Crystal record: Mn4CdO8 (R-3m)

The starting structure is that of CaNi4O8 (R-3m), with Ni replaced by Mn, and Ca replaced by Cd.

VASP relaxed the atoms and the lattice in PBE+U, with PBE PAW potentials (O, Mn_pv, Cd), a 520 eV cutoff, Gaussian smearing of 0.05 eV, U = 3.9 eV on Mn d and 5×5×5 k-points along the computed cell's own vectors. r2SCAN was run once at that geometry, with no U, from the same starting spins. The spins are collinear and spin–orbit coupling is left out, so no moment has an orbital part. An atom's moment is the part within a sphere round it, so the atoms' moments needn't add up to the cell's. In a test, such moments on V to Ni lay typically 0.2 to 0.4 μB from measured ordered moments. In a test, a search of spin orders like the one below ended with antiparallel spins for three in four known antiferromagnets, and with parallel ones for seven in eight ferromagnets.

Computing times, on virtual CPUs of a shared Intel Xeon server
Method | k-points | Work | Runs | Total CPU time
PBE+U (VASP) | 5×5×5 | 1 cell of 13 atoms, relaxed | 7 | 2 h
r2SCAN (VASP) | 5×5×5 | 1 cell of 13 atoms, fixed geometry | 1 | 19 min
A total includes any relaxation, mostly from another method's geometry, and further runs for band edges, spin states, other properties or references, whose cells and meshes can differ.

In a metal, r2SCAN tends to overstate moments. The PBE+U formation energy is against the pure elements, each relaxed by the same method but with no U on Mn. It includes the fitted corrections of Wang et al. (2021) that the Materials Project uses: −0.687 eV for each O and −1.668 eV for each Mn. In a test on known compounds, such values lay typically 0.05 eV per atom from measured enthalpies, and over 0.18 in one case of ten. It doesn't show whether the crystal is stable against other compounds.

The crystal is trigonal (R-3m). Its 13-atom cell in extended XYZ format, in Å:
13
Lattice="2.9975 1.7306 5.539 -2.9975 1.7306 5.539 0 -3.4612 5.539" pbc="T T T"
O 0 0 4.559
O 0 0 12.058
O 1.376 -0.794 10.062
O 0 -1.589 6.555
O -1.376 0.794 6.555
O 1.376 0.794 6.555
O -1.376 -0.794 10.062
O 0 1.589 10.062
Mn 0 0 0
Mn 1.499 -0.865 5.539
Mn -1.499 -0.865 5.539
Mn 0 1.731 5.539
Cd 0 0 8.309

Spin moments in μB, in the same order of atoms:
PBE+U: −0.18 −0.18 −0.08 −0.08 −0.08 −0.08 −0.08 −0.08 4.50 3.35 3.35 3.35 0.04
r2SCAN: −0.07 −0.07 0.00 0.00 0.00 0.00 0.00 0.00 4.32 3.13 3.13 3.13 0.05

Net spin moment of the 13-atom cell: PBE+U gives 14.00 μB, r2SCAN gives 14.00 μB
Formation energy: PBE+U gives −1.795 eV/atom
Volume: PBE+U gives 13.26 Å³ per atom

In PBE+U the state given has parallel spins, and no gap or one of under 0.1 eV. Its spins started with sizes of 5 μB on Mn. The crystal was first relaxed from a start with parallel spins, and two other patterns of signs were then tried at that geometry. The first state is the one given. The nearest other had antiparallel spins that cancel, and lay 3 meV per atom of Mn above it. So small a difference leaves the true order open. The relaxation kept the symmetry of the atoms and their starting spins. Any distortions of under 0.02 Å were then averaged out.